Relaxed structures: HfSn2Se6

Sheets with different numbers of layers were taken from layered HfSn2Se6, stacked as in the bulk. Each sheet stands free in vacuum, and its atoms and in-plane lattice relaxed.

A sheet of HfSn2Se6 (C2/m), 1 layer, relaxed in PBE+D3(BJ) (VASP):
9
Lattice="10.0977 -0.005 0 -0.7096 3.7236 0 0 0 16.1921" pbc="T T F"
Se 1.022 0.195 6.508
Se 7.599 1.448 6.489
Se 3.944 2.681 6.503
Sn 3.233 0.616 8.11
Hf -0.355 1.862 8.096
Sn 6.155 3.102 8.082
Se 5.444 1.038 9.689
Se 1.789 2.27 9.703
Se 8.366 3.524 9.684

A sheet of HfSn2Se6 (C2/m), 2 layers, relaxed in PBE+D3(BJ) (VASP):
18
Lattice="10.1049 -0.004 0 -0.7098 3.7243 0 0 0 22.2407" pbc="T T F"
Se 1.042 0.199 6.47
Se 7.598 1.448 6.468
Se 3.958 2.684 6.5
Hf -0.347 1.864 8.048
Sn 3.242 0.618 8.099
Sn 6.172 3.106 8.075
Se 8.396 3.53 9.643
Se 5.46 1.041 9.685
Se 1.782 2.269 9.678
Se 1.18 0.225 12.555
Se 7.64 1.456 12.598
Se 4.148 2.72 12.563
Sn 3.398 0.648 14.142
Sn -0.242 1.884 14.166
Hf 6.277 3.126 14.193
Se 1.973 2.306 15.741
Se 5.598 1.067 15.771
Se 8.437 3.538 15.773
